Orthorhombic CrFCl2 from first principles

The starting structure is a calculated one from the Alexandria database (agm005697792).

r2SCAN+rVV10: meta-GGA DFT (VASP), gave the structure
HSE06: hybrid DFT (VASP), at the r2SCAN+rVV10 geometry
rev-vdW-DF2: plane-wave DFT (VASP), relaxed for itself
LDA+U: plane-wave DFT (Quantum ESPRESSO; U = 4 eV on Cr 3d with atomic projectors), at the r2SCAN+rVV10 geometry

Computing times, on virtual CPUs of a shared Intel Xeon server
Method | k-points | One run
r2SCAN+rVV10 (VASP) | 9×9×9 | not given
rev-vdW-DF2 (VASP) | 9×9×9 | not given
LDA+U (Quantum ESPRESSO) | 9×9×9 | 6.2 min on 2 CPUs
r2SCAN+rVV10+SOC (VASP) | 9×9×9 | not given
SCAN (VASP) | 9×9×9 | not given
TASK (GPAW) | 9×9×9 | not given
DD-r2SCANH (VASP) | 5×5×5 | not given
HSE06 (VASP) | 5×5×5 | not given
HSE06+BSE (VASP) | 8×8×8 | not given
PBEsol+DMFT (w2dynamics) | 10×10×10 | not given
One run is the wall time to compute the 4-atom cell from scratch, at fixed geometry with those k-points, plus any analysis of its bands, orbitals and charges, which differs between methods. One run of DD-r2SCANH (VASP) leaves out the run for its permittivity. Semilocal runs correct the energies, forces and stresses of HSE06 (VASP) for a coarse k-mesh, and a single run's time leaves them out. The time of a method with +BSE in its name includes its semilocal bands and screening, but not the run whose gap it borrows. DMFT's k-points and times are for primitive cells, which can have fewer atoms, and one run covers its bands and all the iterations of its loop.

The HSE06 k-mesh is coarse, which can put its gap about 0.05 eV off. The spins were started parallel, and another order may lie lower.

Property | r2SCAN+rVV10 | HSE06 | rev-vdW-DF2 | LDA+U
Band gap (eV) | 1.71 | 3.39 | 0.79 | 1.37
Formation energy (eV/atom) | −2.047 | n/a | −1.723 | n/a
Spin moment per atom (μB) | 0.75 | 0.75 | 0.75 | 0.75
Volume per atom (Å³) | 18.63 | n/a | 18.72 | n/a
Harmonic-mean hole mass (m_e) | 1.95 | 1.78 | 3.32 | n/a

In r2SCAN+rVV10 the valence edge is mainly Cl p and Cr d; the conduction edge is mainly Cr d. The hybrid DD-r2SCANH in the program VASP disagrees on the band gap, giving 4.27 eV. Dynamical mean-field theory (PBEsol+DMFT in w2dynamics; U = 5.7 eV and J = 0.7 eV on Cr d; a static U of 4 eV on Cl p and 12 eV on F p) describes the paramagnet at 600 K. Such results depend on U and J, and a gap is typically 0.6 eV off. The paramagnet is an insulator, whose states are 71% Cr d just below the gap and 82% just above. It has a gap of about 2.2 eV and unscreened d moments of up to 3.0 μB. Excitons were added by the Bethe-Salpeter equation (HSE06+BSE, in VASP), on r2SCAN bands moved rigidly to the gap of HSE06. In tests, such excitons' binding energies lay 10 to 90% above those of published calculations. The ions are held still. In a polar crystal their screening weakens the real binding, at times severalfold if it is well under 1 eV. In a magnet the binding energy is rough, and excitons that flip a spin are left out. In HSE06+BSE, the lowest direct exciton's binding energy is 2.79 eV. The binding energy counts from the smallest direct gap, and that exciton is dark or weak.

At 0 K, local-orbital vdW-DF-C09 in the program SIESTA finds no imaginary vibration at the zone centre.

The crystal is orthorhombic (Immm). Its primitive cell in POSCAR format:
CrFCl2
1.0
0 -3.3787 0
-3.834 0 0
1.917 1.6893 -5.754
F Cl Cr
1 2 1
Direct
0 0.5 0
0.3595 0.8595 0.719
0.6405 0.1405 0.281
0 0 0

Cr has 4 Cl at 2.34 and 2 F at 1.92 Å.